Relaxed structures: In2O3

In In2O3, a fraction x of the In atoms was replaced by Sc. Every composition used one cell of 20 atoms with 8 of these sites, and the atoms and the lattice relaxed.

In2O3 (Pbcn), relaxed in SCAN (VASP):
{"group": "Pbcn", "cell": {"a": 7.985, "b": 5.508, "c": 5.605}, "sites": [["In", "8d", 0.1153, 0.2474, 0.5296], ["O", "4c", 0, 0.0432, 0.25], ["O", "8d", 0.1508, 0.3903, 0.8957]]}

ScIn3O6 (Pc), relaxed in PBE (VASP):
{"group": "Pc", "cell": {"a": 5.536, "b": 5.641, "c": 9.744, "beta": 124.51}, "sites": [["In", "2a", 0.135, 0.2228, 0.3865], ["In", "2a", 0.3631, 0.2196, 0.1167], ["In", "2a", 0.8692, 0.2799, 0.6163], ["O", "2a", 0.0333, 0.4937, 0.9946], ["O", "2a", 0.2513, 0.142, 0.8492], ["O", "2a", 0.4587, 0.3649, 0.3495], ["O", "2a", 0.5402, 0.1544, 0.6565], ["O", "2a", 0.7612, 0.3462, 0.1473], ["O", "2a", 0.948, 0.0021, 0.9956], ["Sc", "2a", 0.64, 0.2771, 0.8878]]}

ScIn3O6 (Pc), relaxed in SCAN (VASP):
{"group": "Pc", "cell": {"a": 5.468, "b": 5.578, "c": 9.619, "beta": 124.52}, "sites": [["In", "2a", 0.1345, 0.2216, 0.3867], ["In", "2a", 0.3635, 0.2194, 0.117], ["In", "2a", 0.8697, 0.2812, 0.6165], ["O", "2a", 0.0352, 0.4937, 0.9947], ["O", "2a", 0.2489, 0.1416, 0.8486], ["O", "2a", 0.4578, 0.364, 0.3492], ["O", "2a", 0.5406, 0.1524, 0.6554], ["O", "2a", 0.7613, 0.3471, 0.1476], ["O", "2a", 0.9487, 0.0007, 0.9962], ["Sc", "2a", 0.6399, 0.2765, 0.8881]]}

ScInO3 (Pna21), relaxed in PBE (VASP):
{"group": "Pna2_1", "cell": {"a": 5.597, "b": 5.476, "c": 7.967}, "sites": [["In", "4a", 0.0323, 0.0043, 0.6186], ["O", "4a", 0.0876, 0.3703, 0.1531], ["O", "4a", 0.1187, 0.8474, 0.3493], ["O", "4a", 0.2453, 0.7943, 0.9903], ["Sc", "4a", 0.0251, 0.5016, 0.8887]]}

ScInO3 (Pna21), relaxed in SCAN (VASP):
{"group": "Pna2_1", "cell": {"a": 5.543, "b": 5.422, "c": 7.874}, "sites": [["In", "4a", 0.0317, 0.0055, 0.618], ["O", "4a", 0.091, 0.3681, 0.1526], ["O", "4a", 0.1165, 0.8491, 0.3493], ["O", "4a", 0.2465, 0.7947, 0.9918], ["Sc", "4a", 0.0265, 0.5013, 0.8884]]}

Sc3InO6 (Pc), relaxed in PBE (VASP):
{"group": "Pc", "cell": {"a": 5.422, "b": 5.561, "c": 9.557, "beta": 124.39}, "sites": [["In", "2a", 0.8704, 0.2814, 0.6177], ["O", "2a", 0.0448, 0.4914, 0.9944], ["O", "2a", 0.2529, 0.1385, 0.854], ["O", "2a", 0.4467, 0.3601, 0.3432], ["O", "2a", 0.5316, 0.1525, 0.6522], ["O", "2a", 0.7605, 0.3407, 0.1526], ["O", "2a", 0.9552, 0.0015, 0.9955], ["Sc", "2a", 0.1368, 0.2248, 0.3878], ["Sc", "2a", 0.36, 0.2184, 0.1142], ["Sc", "2a", 0.6413, 0.2773, 0.8883]]}

Sc3InO6 (Pc), relaxed in SCAN (VASP):
{"group": "Pc", "cell": {"a": 5.379, "b": 5.517, "c": 9.471, "beta": 124.46}, "sites": [["In", "2a", 0.8707, 0.2807, 0.6175], ["O", "2a", 0.0453, 0.493, 0.9954], ["O", "2a", 0.251, 0.1396, 0.8534], ["O", "2a", 0.4481, 0.3594, 0.344], ["O", "2a", 0.533, 0.1513, 0.6518], ["O", "2a", 0.7601, 0.3439, 0.1522], ["O", "2a", 0.9544, 0.0015, 0.9961], ["Sc", "2a", 0.1364, 0.2237, 0.3876], ["Sc", "2a", 0.3603, 0.2181, 0.1142], ["Sc", "2a", 0.6407, 0.279, 0.8879]]}

Sc2O3 (Pbcn), relaxed in SCAN (VASP):
{"group": "Pbcn", "cell": {"a": 7.743, "b": 5.339, "c": 5.481}, "sites": [["O", "4c", 0, 0.0458, 0.25], ["O", "8d", 0.1514, 0.3924, 0.8979], ["Sc", "8d", 0.1133, 0.2474, 0.5294]]}
